Relaxed structures: FeSe2

In FeSe2, every Fe atom was replaced by Ru or Os. Each began in the structure of FeSe2, and the atoms and the lattice relaxed within its symmetry.

FeSe2 (Pnnm), relaxed in PBEsol (VASP):
{"group": "Pnnm", "cell": {"a": 4.726, "b": 5.694, "c": 3.549}, "sites": [["Fe", "2a", 0, 0, 0], ["Se", "4g", 0.2186, 0.3668, 0]]}

FeSe2 (Pnnm), relaxed in SCAN (VASP):
{"group": "Pnnm", "cell": {"a": 4.763, "b": 5.757, "c": 3.588}, "sites": [["Fe", "2a", 0, 0, 0], ["Se", "4g", 0.2106, 0.3719, 0]]}

RuSe2 (Pnnm), relaxed in PBEsol (VASP):
{"group": "Pnnm", "cell": {"a": 4.846, "b": 5.939, "c": 3.747}, "sites": [["Ru", "2a", 0, 0, 0], ["Se", "4g", 0.2118, 0.3727, 0]]}

OsSe2 (Pnnm), relaxed in PBEsol (VASP):
{"group": "Pnnm", "cell": {"a": 4.843, "b": 5.957, "c": 3.8}, "sites": [["Os", "2a", 0, 0, 0], ["Se", "4g", 0.2163, 0.3716, 0]]}

OsSe2 (Pnnm), relaxed in SCAN (VASP):
{"group": "Pnnm", "cell": {"a": 4.838, "b": 5.946, "c": 3.79}, "sites": [["Os", "2a", 0, 0, 0], ["Se", "4g", 0.215, 0.3725, 0]]}

RuSe2 (Pnnm), held on the lattice of FeSe2, relaxed in PBEsol (VASP):
{"group": "Pnnm", "cell": {"a": 4.726, "b": 5.694, "c": 3.549}, "sites": [["Ru", "2a", 0, 0, 0], ["Se", "4g", 0.2059, 0.3739, 0]]}
